Relaxed structures: AgGaSe2

In AgGaSe2, a fraction x of the Ga atoms was replaced by In. Every composition used one cell of 8 atoms with 2 of these sites, and the atoms and the lattice relaxed.

AgGaSe2 (I-42d), relaxed in revPBE+D3(BJ) (SIESTA):
{"group": "I-42d", "cell": {"a": 6.071, "c": 10.952}, "sites": [["Ag", "4a", 0, 0, 0], ["Ga", "4b", 0, 0, 0.5], ["Se", "8d", 0.221, 0.25, 0.625]]}

Ag2InGaSe4 (I-4), relaxed in PBE (our DFT code):
{"group": "I-4", "cell": {"a": 6.115, "c": 11.687}, "sites": [["Ag", "2a", 0, 0, 0], ["Ag", "2d", 0, 0.5, 0.75], ["Ga", "2b", 0, 0, 0.5], ["In", "2c", 0, 0.5, 0.25], ["Se", "8g", 0.2337, 0.7639, 0.381]]}

Ag2InGaSe4 (I-4), relaxed in revPBE+D3(BJ) (SIESTA):
{"group": "I-4", "cell": {"a": 6.117, "c": 11.45}, "sites": [["Ag", "2a", 0, 0, 0], ["Ag", "2d", 0, 0.5, 0.75], ["Ga", "2b", 0, 0, 0.5], ["In", "2c", 0, 0.5, 0.25], ["Se", "8g", 0.2335, 0.7633, 0.3809]]}
